Computed properties of Lu2IrCrO8 (Cmmm)

This crystal was built from Sc2IrCrO8 (Cmmm) by replacing Sc by Lu.

How was it computed?
r2SCAN: meta-GGA DFT (VASP), gave the structure
PBEsol: plane-wave DFT (VASP), relaxed for itself
PET-OMat-S: machine-learned potential, relaxed for itself

Computing times, on virtual CPUs of a shared Intel Xeon server
Method | k-points | One run
r2SCAN (VASP) | 7×7×5 | not given
r2SCAN (GPAW) | 7×7×5 | 13 min on 8 CPUs
PBEsol (VASP) | 7×7×5 | not given
MS-B86bl (VASP) | 7×7×5 | not given
HSE06 (VASP) | 4×4×3 | not given
PET-OMat-S | n/a | under 1 s on 1 CPU
One run is the wall time to compute the 12-atom cell from scratch, at fixed geometry with those k-points, plus any analysis of its bands, orbitals and charges, which differs between methods.

r2SCAN tends to overstate a metal's moments. r2SCAN often misses the gap of magnetic compounds like this one. The density of states is a broadened average over interpolated bands, and can be 20% or more from the value at the Fermi level itself. The spins were started parallel, and another order may lie lower.

Where are the atoms?
The crystal is orthorhombic (Cmmm). Its primitive cell in fractional coordinates:
a, b, c = 4.77, 4.77, 6.365 Å; α, β, γ = 90°, 90°, 91.59°
O 0.2266 0.2266 0
O 0.7734 0.7734 0
O 0.2162 0.2162 0.5
O 0.7838 0.7838 0.5
O 0.6756 0.3244 0.2452
O 0.3244 0.6756 0.7548
O 0.3244 0.6756 0.2452
O 0.6756 0.3244 0.7548
Lu 0 0 0.2458
Lu 0 0 0.7542
Cr 0.5 0.5 0
Ir 0.5 0.5 0.5

What does the calculation predict?
Formation energy (eV/atom): r2SCAN gives −2.284, PBEsol gives −2.149
Spin moment per atom (μB): r2SCAN gives 0.25, PBEsol gives 0.23
Volume per atom (Å³): r2SCAN gives 12.06, PBEsol gives 11.90, PET-OMat-S gives 12.36
Bulk modulus (GPa): PET-OMat-S gives 151
Density of states within 0.4 eV of E_F (states/eV per atom): r2SCAN gives 0.33, PBEsol gives 0.46

It has no band gap in r2SCAN, and the states at the Fermi level are mainly O p, Cr d and Ir d.

What is known of its stability?
At 0 K, PET-OMat-S finds it unstable, with imaginary vibration in a supercell of 48 atoms (down to 31i cm⁻¹).